Monoclinic In4ZnS3 from first principles

This crystal was derived from In4HgTe3 (P2/c) by replacing Te by S, then replacing Hg by Zn.

Structure relaxed by r2SCAN in the program VASP. Relaxed separately: PBEsol (VASP) and the machine-learned potential PET-OMAD-S.

Computing times, on virtual CPUs of a shared Intel Xeon server
Method | k-points | One run
r2SCAN (VASP) | 5×4×5 | 5.3 min on 16 CPUs
PBEsol (VASP) | 5×4×5 | 4.2 min on 8 CPUs
PET-OMAD-S | n/a | under 1 s on 1 CPU
One run is the wall time to compute the 16-atom cell from scratch, at fixed geometry with those k-points, plus any analysis of its bands, orbitals and charges, which differs between methods.

The formation energy's elemental references include the S8 molecule. The density of states is a broadened average over interpolated bands, and can be 20% or more from the value at the Fermi level itself.

The crystal is monoclinic, P2/c (No. 13), with a = 7.057 Å, b = 7.979 Å, c = 6.703 Å, β = 108.7°. Its sites are In 4g (0.247, 0.122, 0.995), 4g (0.243, 0.368, 0.490); S 2e (0, 0.621, 1/4), 2f (1/2, 0.389, 1/4), 2f (1/2, 0.136, 3/4); Zn 2e (0, 0.126, 1/4).

Property | r2SCAN | PBEsol | PET-OMAD-S
Formation energy (eV/atom) | −0.399 | −0.313 | −0.318
Volume per atom (Å³) | 22.34 | 21.69 | 21.75
Bulk modulus (GPa) | n/a | n/a | 52
Density of states within 0.4 eV of E_F (states/eV per atom) | 0.26 | 0.29 | n/a

It has no band gap in r2SCAN, and the states at the Fermi level are mainly In s and S p.

At 0 K, PET-OMAD-S finds no imaginary vibration in a supercell of 64 atoms.